Tetragonal AgBi2SbTe4 from first principles

This crystal was modelled from AgSb3Te4 (I4/mmm) by replacing 66.7% of the Sb by Bi in an ordered pattern.

How was it computed?
Our DFT code relaxed the cell in r2SCAN, with our DFT code's soft PAW datasets, plane waves to 500 eV, Gaussian smearing of 0.1 eV. A copy was also relaxed with the hybrid HSE06 (our DFT code), PBEsol (our DFT code) and the machine-learned potential MACE-MPA-0.

Computing times, on virtual CPUs of a shared Intel Xeon server
Method | k-points | One run
r2SCAN (our DFT code) | 8×8×8 | 3.2 min on 1 CPU
r2SCAN (VASP) | 8×8×8 | not given
PBEsol (our DFT code) | 8×8×8 | 2.1 min on 1 CPU
OFR2 (VASP) | 8×8×8 | not given
r2SCAN+D3(BJ)-ATM (our DFT code) | 8×8×8 | 1.7 min on 1 CPU
HISS (our DFT code) | 7×7×7 | 57 s on 16 CPUs
HSE06 (our DFT code) | 7×7×7 | 58 s on 16 CPUs
MACE-MPA-0 | n/a | under 1 s on 1 CPU
One run is the wall time to compute the 8-atom cell from scratch, at fixed geometry with those k-points, plus any analysis of its bands, orbitals and charges, which differs between methods.

A machine-learned potential finds that this structure, once disturbed, distorts and gains at least 23 meV per atom. HSE06 tends to make a metal's bands too wide and its moments too large, so a GGA is often nearer to measurement. The density of states is a broadened average over interpolated bands, and can be 20% or more from the value at the Fermi level itself.

Where are the atoms?
{"space_group": "I4/mmm (No. 139)", "abc_angstrom": [6.348, 6.348, 12.437], "angles": [90, 90, 90], "sites": [["Ag", "2a", 0, 0, 0], ["Sb", "2b", 0, 0, 0.5], ["Bi", "4d", 0, 0.5, 0.25], ["Te", "4c", 0, 0.5, 0], ["Te", "4e", 0, 0, 0.2489]]}

What does the calculation predict?
Property | Method and value
Formation energy (eV/atom) | r2SCAN gives −0.062, HSE06 gives −0.074, PBEsol gives −0.051, MACE-MPA-0 gives −0.101
Volume per atom (Å³) | r2SCAN gives 31.33, HSE06 gives 30.97, PBEsol gives 30.08, MACE-MPA-0 gives 32.11
Bulk modulus (GPa) | MACE-MPA-0 gives 40
Density of states within 0.4 eV of E_F (states/eV per atom) | r2SCAN gives 0.46, HSE06 gives 0.39, PBEsol gives 0.48

It has no band gap in r2SCAN, and the states at the Fermi level are mainly Bi p and Te p. It has none in HISS or HSE06 either.

What is known of its stability?
At 0 K, MACE-MPA-0 finds it unstable, with imaginary vibration at the zone centre (down to 39i cm⁻¹).